Relaxed structures: In2Ge2O7

The amount of Si in In2Ge2O7 was varied, by putting it in place of one Ge atom in cells of 55, 33 and 22 atoms. In each cell the atoms and the lattice relaxed.

In2Ge2O7 (C2/m), relaxed in LDA (Quantum ESPRESSO):
{"group": "C2/m", "cell": {"a": 6.577, "b": 8.756, "c": 4.911, "beta": 101.87}, "sites": [["Ge", "4i", 0.2383, 0, 0.4069], ["In", "4g", 0, 0.3063, 0], ["O", "2c", 0, 0, 0.5], ["O", "4i", 0.0857, 0.5, 0.2727], ["O", "8j", 0.2411, 0.1674, 0.2128]]}

Si substituting for Ge in In2Ge2O7 (C2/m), 10% Si, relaxed in HSE06 (our DFT code):
55
Lattice="0 8.8306 0 7.7228 0 -4.814 -1.1916 -4.4153 -9.6202" pbc="T T T"
Ge 4.254 0 -12.473
O 6.023 4.415 -12.108
Ge 4.364 4.415 -11.602
O 5.122 0 -10.953
O 1.832 4.415 -10.963
O 4.118 -2.962 -10.661
O 4.118 2.962 -10.661
O 0.771 -1.475 -10.599
O 0.771 1.475 -10.599
In 2.136 -2.746 -9.623
In -1.173 -1.725 -9.584
In 5.448 -1.689 -9.63
In -1.173 1.725 -9.584
In 5.448 1.689 -9.63
In 2.136 2.746 -9.623
O 0.163 -3.067 -8.562
O 3.481 -1.451 -8.619
O 3.481 1.451 -8.619
O 6.794 2.976 -8.626
O 0.163 3.067 -8.562
O 6.794 5.854 -8.626
O 2.651 4.415 -8.37
O -0.808 0 -8.325
O 5.784 0 -8.315
Ge 3.256 0 -7.666
Si -0.14 4.415 -7.673
Ge 6.608 4.415 -7.648
O 1.644 0 -7.058
O 5.045 4.415 -6.905
Ge -0.052 0 -6.751
Ge 3.322 4.415 -6.766
Ge 6.579 0 -6.749
O 0.688 4.415 -6.255
O 4.149 0 -6.155
O -0.328 -1.46 -5.829
O -0.328 1.46 -5.829
O 6.362 1.467 -5.811
O 3 2.958 -5.847
O 3 5.873 -5.847
O 6.362 7.364 -5.811
In 1.047 2.736 -4.865
In 1.047 6.094 -4.865
In 4.384 1.708 -4.818
In 4.384 7.122 -4.818
O 2.408 1.454 -3.828
O 5.753 2.97 -3.797
O 5.753 5.86 -3.797
O 2.408 7.377 -3.828
O 4.71 0 -3.514
O 1.364 4.415 -3.535
Ge 2.17 0 -2.878
O 0.529 0 -2.359
O 3.786 4.415 -2.417
Ge 2.11 4.415 -1.933
O -0.156 4.415 -1.354

Si substituting for Ge in In2Ge2O7 (C2/m), 10% Si, relaxed in PBEsol (our DFT code):
55
Lattice="0 8.859 0 7.6388 0 -4.7949 -1.2293 -4.4295 -9.6637" pbc="T T T"
Ge 4.139 0 -12.485
O 5.896 4.43 -12.089
O 2.552 0 -11.818
Ge 4.196 4.43 -11.629
O 5.147 0 -11.027
O 1.881 4.43 -11.048
O 4.015 -2.932 -10.708
O 0.68 -1.528 -10.668
O 0.68 1.528 -10.668
O 4.015 2.932 -10.708
In 2.066 -2.746 -9.664
In 5.352 -1.698 -9.65
In 5.352 1.698 -9.65
In 2.066 2.746 -9.664
In -1.219 -1.751 -9.629
In -1.219 1.751 -9.629
O 0.129 -3.074 -8.59
O 3.404 -1.453 -8.631
O 3.404 1.453 -8.631
O 6.696 2.982 -8.619
O 0.129 3.074 -8.59
O 6.696 5.877 -8.619
O -0.774 0 -8.425
O 5.819 0 -8.387
O 2.654 4.43 -8.437
Ge 3.149 0 -7.667
Si -0.187 4.43 -7.698
Ge 6.499 4.43 -7.639
O 1.601 0 -6.898
Ge -0.155 0 -6.777
Ge 3.234 4.43 -6.786
O 4.988 4.43 -6.778
Ge 6.449 0 -6.736
O 0.693 4.43 -6.298
O 4.17 0 -6.218
O -0.381 -1.516 -5.898
O -0.381 1.516 -5.898
O 2.926 2.933 -5.895
O 2.926 5.926 -5.895
O 6.251 1.516 -5.834
O 6.251 7.343 -5.834
In 1.003 2.743 -4.894
In 1.003 6.116 -4.894
In 4.311 1.72 -4.833
In 4.311 7.139 -4.833
O 2.343 1.462 -3.828
O 5.672 2.977 -3.778
O 5.672 5.882 -3.778
O 2.343 7.398 -3.828
O 4.667 0 -3.561
O 1.425 4.43 -3.598
Ge 2.118 0 -2.862
O 0.562 0 -2.1
Ge 2.019 4.43 -1.918
O -0.094 4.43 -1.402

Si substituting for Ge in In2Ge2O7 (C2/m), 10% Si, relaxed in r2SCAN (our DFT code):
55
Lattice="0 8.8116 0 7.7318 0 -4.7941 -1.2156 -4.4058 -9.6164" pbc="T T T"
Ge 4.237 0 -12.451
O 6.01 4.406 -12.096
Ge 4.345 4.406 -11.596
O 1.815 4.406 -10.951
O 5.105 0 -10.932
O 4.097 -2.946 -10.66
O 4.097 2.946 -10.66
O 0.748 -1.482 -10.608
O 0.748 1.482 -10.608
In 2.12 -2.735 -9.615
In -1.193 -1.73 -9.583
In 5.434 -1.692 -9.612
In -1.193 1.73 -9.583
In 5.434 1.692 -9.612
In 2.12 2.735 -9.615
O 3.466 -1.45 -8.595
O 3.466 1.45 -8.595
O 6.787 2.966 -8.593
O 6.787 5.846 -8.593
O 0.157 -3.057 -8.549
O 0.157 3.057 -8.549
O 2.67 4.406 -8.372
O -0.796 0 -8.335
O 5.799 0 -8.313
Si -0.158 4.406 -7.663
Ge 3.238 0 -7.637
Ge 6.599 4.406 -7.613
O 1.644 0 -6.975
Ge 3.316 4.406 -6.758
O 5.049 4.406 -6.832
Ge -0.069 0 -6.749
Ge 6.572 0 -6.737
O 0.671 4.406 -6.247
O 4.163 0 -6.146
O 2.983 2.94 -5.852
O 2.983 5.872 -5.852
O -0.358 -1.47 -5.842
O -0.358 1.47 -5.842
O 6.359 1.476 -5.807
O 6.359 7.336 -5.807
In 1.033 2.722 -4.862
In 1.033 6.09 -4.862
In 4.384 1.716 -4.807
In 4.384 7.096 -4.807
O 2.406 1.458 -3.811
O 5.773 2.957 -3.772
O 5.773 5.855 -3.772
O 2.406 7.354 -3.811
O 4.719 0 -3.514
O 1.365 4.406 -3.545
Ge 2.164 0 -2.863
O 3.786 4.406 -2.423
O 0.527 0 -2.331
Ge 2.105 4.406 -1.941
O -0.151 4.406 -1.353

Si substituting for Ge in In2Ge2O7 (C2/m), 16.7% Si, relaxed in HSE06 (our DFT code):
33
Lattice="5.5872 0 4.7919 4.3939 -4.4065 -4.795 4.3939 4.4065 -4.795" pbc="T T T"
Si 9.816 0 -7.649
O 8.269 0 -7.219
Ge 6.593 0 -6.749
O 10.677 0 -6.249
O 6.367 -1.456 -5.791
O 6.367 1.456 -5.791
In 7.707 -2.728 -4.779
In 4.398 -1.717 -4.788
In 4.398 1.717 -4.788
In 7.707 2.728 -4.779
O 5.716 -3.062 -3.758
O 9.068 -1.44 -3.792
O 9.068 1.44 -3.792
O 5.716 3.062 -3.758
O 4.762 0 -3.521
O 11.392 0 -3.526
Ge 8.819 0 -2.83
O 7.197 0 -2.256
Ge 5.493 0 -1.93
O 3.113 0 -1.356
O 9.729 0 -1.332
O 8.588 -2.947 -1.026
O 5.266 -1.477 -1.022
O 5.266 1.477 -1.022
O 8.588 2.947 -1.026
In 6.636 -2.731 -0.055
In 6.636 2.731 -0.055
O 7.995 -1.45 0.993
O 7.995 1.45 0.993
O 3.797 0 1.254
Ge 7.773 0 1.944
O 6.2 0 2.649
Ge 4.488 0 2.847

Si substituting for Ge in In2Ge2O7 (C2/m), 16.7% Si, relaxed in PBEsol (our DFT code):
33
Lattice="5.5656 0 4.8415 4.3306 -4.4221 -4.7902 4.3306 4.4221 -4.7902" pbc="T T T"
Si 9.681 0 -7.616
O 8.147 0 -7.137
Ge 6.424 0 -6.742
O 10.61 0 -6.245
O 6.26 -1.503 -5.811
O 6.26 1.503 -5.811
In 7.605 -2.731 -4.76
In 4.332 -1.735 -4.788
In 4.332 1.735 -4.788
In 7.605 2.731 -4.76
O 5.651 -3.072 -3.738
O 8.95 -1.448 -3.744
O 8.95 1.448 -3.744
O 5.651 3.072 -3.738
O 4.783 0 -3.561
O 11.299 0 -3.531
Ge 8.702 0 -2.773
O 7.145 0 -2.017
Ge 5.379 0 -1.899
O 3.16 0 -1.388
O 9.731 0 -1.325
O 8.492 -2.922 -1.015
O 5.185 -1.533 -1.036
O 5.185 1.533 -1.036
O 8.492 2.922 -1.015
In 6.567 -2.734 -0.03
In 6.567 2.734 -0.03
O 7.928 -1.461 1.046
O 7.928 1.461 1.046
O 3.855 0 1.229
Ge 7.702 0 2.001
O 6.186 0 2.842
Ge 4.434 0 2.881

Si substituting for Ge in In2Ge2O7 (C2/m), 16.7% Si, relaxed in r2SCAN (our DFT code):
33
Lattice="5.6099 0 4.8012 4.3925 -4.3981 -4.7818 4.3925 4.3981 -4.7818" pbc="T T T"
Si 9.819 0 -7.617
O 8.27 0 -7.194
Ge 6.585 0 -6.742
O 10.688 0 -6.222
O 6.361 -1.464 -5.791
O 6.361 1.464 -5.791
In 7.709 -2.715 -4.76
In 4.396 -1.722 -4.778
In 4.396 1.722 -4.778
In 7.709 2.715 -4.76
O 9.076 -1.441 -3.757
O 9.076 1.441 -3.757
O 5.728 -3.053 -3.738
O 5.728 3.053 -3.738
O 4.793 0 -3.527
O 11.418 0 -3.515
Ge 8.821 0 -2.794
O 7.212 0 -2.182
Ge 5.491 0 -1.921
O 3.131 0 -1.355
O 9.755 0 -1.31
O 8.594 -2.929 -1.021
O 5.262 -1.491 -1.029
O 5.262 1.491 -1.029
O 8.594 2.929 -1.021
In 6.645 -2.719 -0.044
In 6.645 2.719 -0.044
O 8.012 -1.451 1.021
O 8.012 1.451 1.021
O 3.841 0 1.246
Ge 7.784 0 1.972
O 6.228 0 2.721
Ge 4.503 0 2.851

Si substituting for Ge in In2Ge2O7 (C2/m), 25% Si, relaxed in HSE06 (our DFT code):
22
Lattice="6.6562 0 -0.0004 -2.2622 -4.3984 -4.7699 -2.2622 4.3984 -4.7699" pbc="T T T"
O -0.73 0 -8.263
Si -3.467 0 -7.566
O 1.681 0 -7.007
Ge -0.02 0 -6.677
O -2.557 0 -6.193
O 3.034 -2.955 -5.797
O 3.034 2.955 -5.797
O -0.3 -1.455 -5.737
O -0.3 1.455 -5.737
In -2.258 -1.705 -4.789
In -2.258 1.705 -4.789
In 1.051 -2.726 -4.73
In 1.051 2.726 -4.73
O 2.453 -1.475 -3.769
O 2.453 1.475 -3.769
O -0.955 -3.056 -3.713
O -0.955 3.056 -3.713
O 4.638 0 -3.469
Ge 2.212 0 -2.858
O 0.499 0 -2.599
Ge 5.554 0 -1.97
O 2.935 0 -1.271

Si substituting for Ge in In2Ge2O7 (C2/m), 25% Si, relaxed in PBEsol (our DFT code):
22
Lattice="6.6003 0 0.0313 -2.2657 -4.4156 -4.7967 -2.2657 4.4156 -4.7967" pbc="T T T"
O -0.702 0 -8.327
Si -3.473 0 -7.575
O 1.649 0 -6.89
Ge -0.096 0 -6.686
O -2.491 0 -6.233
O 2.99 -2.962 -5.832
O -0.343 -1.492 -5.765
O -0.343 1.492 -5.765
O 2.99 2.962 -5.832
In -2.259 -1.729 -4.804
In -2.259 1.729 -4.804
In 1.018 -2.737 -4.741
In 1.018 2.737 -4.741
O 2.433 -1.524 -3.754
O 2.433 1.524 -3.754
O -0.966 -3.064 -3.7
O -0.966 3.064 -3.7
O 4.491 0 -3.424
Ge 2.229 0 -2.877
O 0.461 0 -2.812
Ge 5.528 0 -1.977
O 2.815 0 -1.222

Si substituting for Ge in In2Ge2O7 (C2/m), 25% Si, relaxed in r2SCAN (our DFT code):
22
Lattice="6.6675 0 0.014 -2.2763 -4.3915 -4.771 -2.2763 4.3915 -4.771" pbc="T T T"
O -0.727 0 -8.269
Si -3.49 0 -7.552
O 1.675 0 -6.96
Ge -0.038 0 -6.675
O -2.565 0 -6.19
O 3.027 -2.948 -5.8
O 3.027 2.948 -5.8
O -0.32 -1.463 -5.743
O -0.32 1.463 -5.743
In -2.271 -1.71 -4.786
In -2.271 1.71 -4.786
In 1.042 -2.714 -4.722
In 1.042 2.714 -4.722
O -0.962 -3.048 -3.698
O 2.459 -1.487 -3.747
O 2.459 1.487 -3.747
O -0.962 3.048 -3.698
O 4.62 0 -3.449
Ge 2.217 0 -2.849
O 0.485 0 -2.67
Ge 5.571 0 -1.971
O 2.898 0 -1.245

Si substituting for Ge in In2Ge2O7 (C2/m), 25% Si, relaxed in LDA (Quantum ESPRESSO):
22
Lattice="6.5235 0 0.0401 -2.2461 -4.3615 -4.7522 -2.2461 4.3615 -4.7522" pbc="T T T"
O -0.702 0 -8.251
Si -3.441 0 -7.496
O 1.62 0 -6.809
Ge -0.113 0 -6.622
O -2.461 0 -6.173
O 2.944 -2.921 -5.777
O 2.944 2.921 -5.777
O -0.349 -1.48 -5.71
O -0.349 1.48 -5.71
In -2.24 -1.716 -4.759
In -2.24 1.716 -4.759
In 0.999 -2.7 -4.693
In 0.999 2.7 -4.693
O -0.958 -3.025 -3.659
O 2.402 -1.514 -3.708
O 2.402 1.514 -3.708
O -0.958 3.025 -3.659
O 4.424 0 -3.387
O 0.455 0 -2.793
Ge 2.208 0 -2.844
Ge 5.457 0 -1.96
O 2.779 0 -1.202
